Monoclinic PbGe3 from first principles

This crystal was modelled from SnGe3 (C2/m; itself made from Ge by substitution) by replacing Sn by Pb.

How was it computed?
Structure relaxed by PBEsol in the program GPAW. Relaxed separately: the machine-learned potential PET-OMat-S.

Computing times, on virtual CPUs of a shared server
Method | k-points | One run
PBEsol (GPAW) | 9×9×5 | 3.6 min on 8 CPUs
r2SCAN (VASP) | 9×9×5 | not given
PET-OMat-S | n/a | under 1 s on 1 CPU
One run is the wall time to compute the 8-atom cell from scratch, at fixed geometry with those k-points, plus any analysis of its bands, orbitals and charges, which differs between methods.

The density of states is a broadened average over interpolated bands, and can be 20% or more from the value at the Fermi level itself.

Where are the atoms?
Monoclinic, C2/m (No. 12), with a = 14.104 Å, b = 4.226 Å, c = 7.341 Å, β = 99.4°
Ge 4i (0.0395, 0, 0.365), 4i (0.2706, 0, 0.096), 4i (0.2178, 0, 0.413)
Pb 4i (0.4649, 0, 0.172)

What does the calculation predict?
Property | PBEsol | PET-OMat-S
Formation energy (eV/atom) | 0.180 | 0.181
Volume per atom (Å³) | 26.98 | 28.49
Bulk modulus (GPa) | n/a | 45
Density of states at E_F (states/eV per atom) | 0.13 | n/a
Shear modulus (GPa) | n/a | 23
Debye temperature from elasticity (K) | n/a | 211
Highest phonon at Γ (cm⁻¹) | n/a | 251

It has no band gap in PBEsol, and the states at the Fermi level are mainly Ge p and Pb p.

What is known of its stability?
At 0 K, local-orbital PBE in the program CP2K finds no imaginary vibration at the zone centre. In PBEsol it is unstable against its elements.